Relaxed structures: SrSiN2

Films of SrSiN2 with (010) faces were cut to different thicknesses. Each has the bulk's composition, and bare surfaces. The in-plane lattice was held at the bulk's, and all atoms relaxed.

The (010) surface of SrSiN2 (P21/c), 3.6 Å film, relaxed in PBEsol (Quantum ESPRESSO):
8
Lattice="5.5085 0.0023 0 -2.3134 5.4601 0 0 0 15.5801" pbc="T T F"
Sr 2.785 3.375 6.669
N 0.565 4.441 6.832
Si 2.985 0.487 7.466
N 4.396 1.427 7.639
N 1.642 1.426 7.942
Si 0.23 0.486 8.114
N 3.319 4.442 8.748
Sr 0.031 3.373 8.911

The (010) surface of SrSiN2 (P21/c), 7.3 Å film, relaxed in PBEsol (Quantum ESPRESSO):
16
Lattice="5.5085 0.0023 0 -2.3134 5.4601 0 0 0 19.209" pbc="T T F"
Sr 2.98 3.488 6.682
N 0.546 4.354 6.719
Si 2.905 0.421 7.317
N 4.288 1.337 7.714
N 1.604 1.285 7.997
Si 0.105 0.616 8.557
N 3.217 4.352 8.93
Sr 0.216 3.497 9.05
Sr 2.98 1.966 10.159
N -0.022 1.111 10.279
Si 3.09 4.847 10.652
N 1.591 4.178 11.212
N -1.093 4.125 11.495
Si 0.29 5.041 11.892
N 2.65 1.109 12.49
Sr 0.216 1.974 12.527

The (010) surface of SrSiN2 (P21/c), 10.9 Å film, relaxed in PBEsol (Quantum ESPRESSO):
24
Lattice="5.5085 0.0023 0 -2.3134 5.4601 0 0 0 22.8379" pbc="T T F"
Sr 2.978 3.466 6.704
N 0.535 4.318 6.749
Si 2.9 0.4 7.301
N 4.277 1.323 7.697
N 1.611 1.296 7.967
Si 0.112 0.641 8.533
N 3.246 4.369 8.937
Sr 0.218 3.537 9.128
N -0.007 1.167 10.25
Sr 2.945 1.874 10.154
Si 3.092 4.905 10.623
N 1.605 4.282 11.233
N -1.149 4.281 11.605
Si 0.338 4.904 12.215
N 2.748 1.169 12.588
Sr 0.19 1.873 12.684
Sr 2.972 3.538 13.71
N 0.491 4.368 13.901
Si 2.867 0.642 14.305
N 4.365 1.298 14.871
N 1.523 1.322 15.141
Si 0.146 0.399 15.536
Sr 0.223 3.465 16.134
N 3.289 4.319 16.089
